Relaxed structures: HfVSe4

Biaxial strain was applied to HfVSe4 in the (100) plane. Positive strain is tensile. Indices refer to the conventional cell of the ordered crystal (P2/m). On the hexagonal axes of the simpler crystal in which V and Hf aren't told apart, (100) is of the type {0001}. The atoms and the rest of the lattice relaxed, so that the only stress is the imposed one.

HfVSe4 (P2/m), -1.5% biaxial strain in the (100) plane, spin-polarized, relaxed in PBE+D3(BJ) (VASP):
{"group": "P2/m", "cell": {"a": 5.983, "b": 3.48, "c": 6.048, "beta": 90.12}, "sites": [["Hf", "1a", 0, 0, 0], ["Se", "2m", 0.261, 0, 0.6525], ["Se", "2n", 0.2739, 0.5, 0.1791], ["V", "1f", 0, 0.5, 0.5]]}

HfVSe4 (P2/m), -0.75% biaxial strain in the (100) plane, spin-polarized, relaxed in PBE+D3(BJ) (VASP):
{"group": "P2/m", "cell": {"a": 5.953, "b": 3.506, "c": 6.094, "beta": 90.12}, "sites": [["Hf", "1a", 0, 0, 0], ["Se", "2m", 0.2604, 0, 0.6524], ["Se", "2n", 0.2731, 0.5, 0.1791], ["V", "1f", 0, 0.5, 0.5]]}

HfVSe4 (P2/m), +0.75% biaxial strain in the (100) plane, spin-polarized, relaxed in PBE+D3(BJ) (VASP):
{"group": "P2/m", "cell": {"a": 5.901, "b": 3.559, "c": 6.186, "beta": 90.08}, "sites": [["Hf", "1a", 0, 0, 0], ["Se", "2m", 0.2591, 0, 0.6522], ["Se", "2n", 0.2713, 0.5, 0.179], ["V", "1f", 0, 0.5, 0.5]]}

HfVSe4 (P2/m), +1.5% biaxial strain in the (100) plane, spin-polarized, relaxed in PBE+D3(BJ) (VASP):
{"group": "P2/m", "cell": {"a": 5.875, "b": 3.586, "c": 6.232, "beta": 90.06}, "sites": [["Hf", "1a", 0, 0, 0], ["Se", "2m", 0.2583, 0, 0.6521], ["Se", "2n", 0.2704, 0.5, 0.1789], ["V", "1f", 0, 0.5, 0.5]]}

HfVSe4 (P2/m), +1.5% biaxial strain in the (100) plane, other dimensions held, spin-polarized, relaxed in PBE+D3(BJ) (VASP):
{"group": "P2/m", "cell": {"a": 5.927, "b": 3.586, "c": 6.232, "beta": 90.1}, "sites": [["Hf", "1a", 0, 0, 0], ["Se", "2m", 0.2566, 0, 0.6523], ["Se", "2n", 0.2685, 0.5, 0.179], ["V", "1f", 0, 0.5, 0.5]]}
